Relaxed structures: TaNbC

The amount of V in TaNbC was varied, by putting it in place of one Nb atom in cells of 27, 18 and 12 atoms. In each cell the atoms and the lattice relaxed.

TaNbC (P3m1), relaxed in LAK (VASP):
{"group": "P3m1", "cell": {"a": 3.155, "c": 5.023}, "sites": [["C", "1a", 0, 0, 0.9954], ["Nb", "1b", "1/3", "2/3", 0.2539], ["Ta", "1c", "2/3", "1/3", 0.7507]]}

V substituting for Nb in TaNbC (P3m1), 11.1% V, relaxed in PBEsol (VASP):
{"group": "R3m", "cell": {"a": 9.273, "c": 14.742}, "sites": [["C", "9b", 0.2185, 0.1093, 0.1101], ["C", "9b", 0.2219, 0.4438, 0.111], ["C", "9b", 0.222, 0.4441, 0.4446], ["Nb", "3a", 0, 0, 0.3599], ["Nb", "3a", 0, 0, 0.6935], ["Nb", "18c", 0.0021, 0.3349, 0.6933], ["Ta", "9b", 0.1108, 0.2215, 0.8628], ["Ta", "9b", 0.1108, 0.2217, 0.1948], ["Ta", "9b", 0.111, 0.222, 0.5279], ["V", "3a", 0, 0, 0.0329]]}

V substituting for Nb in TaNbC (P3m1), 11.1% V, relaxed in LAK (VASP):
{"group": "R3m", "cell": {"a": 9.426, "c": 15.01}, "sites": [["C", "9b", 0.218, 0.109, 0.1111], ["C", "9b", 0.2219, 0.4438, 0.1122], ["C", "9b", 0.222, 0.4441, 0.4457], ["Nb", "3a", 0, 0, 0.3594], ["Nb", "3a", 0, 0, 0.693], ["Nb", "18c", 0.0023, 0.3351, 0.6928], ["Ta", "9b", 0.1107, 0.2215, 0.8623], ["Ta", "9b", 0.1108, 0.2216, 0.194], ["Ta", "9b", 0.1111, 0.2222, 0.5273], ["V", "3a", 0, 0, 0.033]]}

V substituting for Nb in TaNbC (P3m1), 16.7% V, relaxed in PBEsol (VASP):
{"group": "P31m", "cell": {"a": 5.344, "c": 9.809}, "sites": [["C", "3c", 0, 0.6653, 0.4982], ["C", "3c", 0, 0.6723, 0.0036], ["Nb", "1a", 0, 0, 0.627], ["Nb", "2b", "1/3", "2/3", 0.1281], ["Nb", "2b", "1/3", "2/3", 0.6255], ["Ta", "3c", 0, 0.3301, 0.3715], ["Ta", "3c", 0, 0.3344, 0.8762], ["V", "1a", 0, 0, 0.1173]]}

V substituting for Nb in TaNbC (P3m1), 16.7% V, relaxed in LAK (VASP):
{"group": "P31m", "cell": {"a": 5.433, "c": 9.973}, "sites": [["C", "3c", 0, 0.6654, 0.4963], ["C", "3c", 0, 0.673, 0.0022], ["Nb", "1a", 0, 0, 0.6278], ["Nb", "2b", "1/3", "2/3", 0.1288], ["Nb", "2b", "1/3", "2/3", 0.6264], ["Ta", "3c", 0, 0.3303, 0.3722], ["Ta", "3c", 0, 0.334, 0.877], ["V", "1a", 0, 0, 0.1185]]}

V substituting for Nb in TaNbC (P3m1), 25% V, relaxed in PBEsol (VASP):
12
Lattice="-3.0766 -0.0056 -4.893 3.0766 -0.0056 -4.893 3.0766 -5.3264 -0.006" pbc="T T T"
Ta 1.544 -4.435 -6.144
Ta 4.609 -4.435 -6.144
Ta 0 -1.783 -6.112
Ta 3.077 -1.788 -6.131
C 0 -5.3 -4.886
C 3.077 -5.33 -4.902
C -1.512 -2.686 -4.87
C 1.512 -2.686 -4.87
V 0 -3.564 -3.75
Nb 3.077 -3.555 -3.651
Nb -1.544 -0.895 -3.65
Nb 1.544 -0.895 -3.65

V substituting for Nb in TaNbC (P3m1), 25% V, relaxed in LAK (VASP):
12
Lattice="-3.1281 -0.0056 -4.9742 3.1281 -0.0056 -4.9742 3.1281 -5.4111 -0.006" pbc="T T T"
Ta 1.57 -4.505 -6.237
Ta 4.686 -4.505 -6.237
Ta 0 -1.812 -6.204
Ta 3.128 -1.817 -6.225
C 0 -5.379 -4.982
C 3.128 -5.414 -5
C -1.533 -2.731 -4.965
C 1.533 -2.731 -4.965
V 0 -3.621 -3.808
Nb 3.128 -3.611 -3.705
Nb -1.569 -0.908 -3.702
Nb 1.569 -0.908 -3.702
